Tetragonal In3PAs2 from first principles

The starting structure is that of InAs (Fm-3m), with 1/3 of the As replaced by P in one ordered arrangement.

How was it computed?
r2SCAN: meta-GGA DFT (VASP), gave the structure
PBEsol: plane-wave DFT (VASP), relaxed for itself

Computing times, on virtual CPUs of a shared Intel Xeon server
Method | k-points | One run
r2SCAN (VASP) | 10×10×10 | not given
r2SCAN (GPAW) | 10×10×10 | 10 min on 8 CPUs
PBEsol (VASP) | 10×10×10 | not given
TM (VASP) | 10×10×10 | not given
LAK (VASP) | 10×10×10 | not given
HSE06 (VASP) | 8×8×8 | not given
One run is the wall time to compute the 6-atom cell from scratch, at fixed geometry with those k-points, plus any analysis of its bands, orbitals and charges, which differs between methods. HSE06 (VASP) takes its exact exchange from every second k-point along each axis.

The formation energy's elemental references include orthorhombic P. The thermal expansion is from quasi-harmonic theory to first order, for the perfect crystal. Against 85 measured crystals, PBEsol's mean coefficient was typically 8% off in insulators and 12% in metals, mostly too low, and one time in ten a quarter off or more. The phonons were computed in supercells, with k-meshes of their own and a smearing of 0.3 eV. The heat capacity is that of harmonic phonons and any free electrons at the static lattice, with the work of expansion. Against 97 measured crystals, PBEsol's heat capacity was typically 1.5% off, and one time in ten 5% or more.

Where are the atoms?
The crystal is tetragonal (I4/mmm). Its primitive cell in extended XYZ format, in Å:
6
Lattice="0 -3.9783 0 -3.9783 0 0 1.9892 -1.9892 -8.444" pbc="T T T"
P -1.989 -1.989 0
As -1.989 -1.989 -5.621
As 0 -3.978 -2.823
In -1.989 -1.989 -2.741
In 0 0 0
In 0 -3.978 -5.703

What does the calculation predict?
Property | Method and value
Formation energy (eV/atom) | r2SCAN gives −0.127, PBEsol gives −0.044
Volume per atom (Å³) | r2SCAN gives 22.27, PBEsol gives 21.86
Mean linear thermal expansion coefficient at 300 K (10⁻⁶/K) | PBEsol gives 17.2
Heat capacity at constant pressure at 300 K (J/(K·mol of atoms)) | PBEsol gives 25.4

It has no band gap in r2SCAN, and the states at the Fermi level are mainly As p and P p. It has none in HSE06 either. The tight-binding model GFN1-xTB disagrees on the volume per atom, giving 19.53 Å³.

What is known of its stability?
At 0 K, PBEsol finds no imaginary vibration at the zone centre.